Crystal record: Zr6Fe16Si7 (Fm-3m)

The starting structure is Materials Project mp-1192960.

VASP relaxed the atoms and the lattice in PBE, with PBE PAW potentials (Si, Fe_pv, Zr_sv), a 520 eV cutoff, Gaussian smearing of 0.1 eV and 4×4×4 k-points along the computed cell's own vectors. The spins are collinear and spin–orbit coupling is left out, so no moment has an orbital part. An atom's moment is the part within a sphere round it, so the atoms' moments needn't add up to the cell's. In a test, such moments on V to Ni lay typically 0.2 to 0.4 μB from measured ordered moments. In a test, a search of spin orders like the one below ended with antiparallel spins for three in four known antiferromagnets, and with parallel ones for seven in eight ferromagnets.

Computing times, on virtual CPUs of a shared server
Method | k-points | Work | Runs | Total CPU time
PBE (VASP) | 4×4×4 | 1 cell of 29 atoms, relaxed | 4 | 5.7 h
A total includes any relaxation, mostly from another method's geometry, and further runs for band edges, spin states, other properties or references, whose cells and meshes can differ.

The PBE formation energy is against the pure elements, each relaxed by the same method, and has no fitted corrections. In a test on known compounds, such values lay typically 0.05 eV per atom from measured enthalpies, and over 0.18 in one case of ten. It doesn't show whether the crystal is stable against other compounds.

The crystal is cubic, Fm-3m (No. 225), with a = 11.444 Å. These and the sites are of the conventional cell, and the computed one has 29 atoms.

Element | Site | Position | Spin moment in PBE (μB)
Si | 4a | 0, 0, 0 | −0.04
Si | 24d | 0, 1/4, 1/4 | −0.01
Fe | 32f | 0.1218, 0.1218, 0.1218 | 0.81
Fe | 32f | 0.1762, 0.1762, 0.3238 | −0.01
Zr | 24e | 0, 0, 0.2936 | −0.10

Property | Method and value
Net spin moment of the 29-atom cell | PBE gives 5.30 μB
Formation energy | PBE gives −0.558 eV/atom
Volume | PBE gives 12.92 Å³ per atom

In PBE the state given has parallel spins, and no gap or one of under 0.1 eV. Its spins started with sizes of 3 μB on Fe. The crystal was first relaxed from a start with parallel spins, and two other patterns of signs were then tried at that geometry. The first state is the one given. The nearest other had no atom with a moment of 0.1 μB or more, with a net moment of 0.00 μB for this cell, and lay 6 meV per atom of Fe above it. So small a difference leaves the true order open. The relaxation kept the symmetry of the atoms and their starting spins. Any distortions of under 0.02 Å were then averaged out.

The measured lattice constant a is 11.53 Å (Lisenko et al., 1971), while PBE gives 11.444 Å.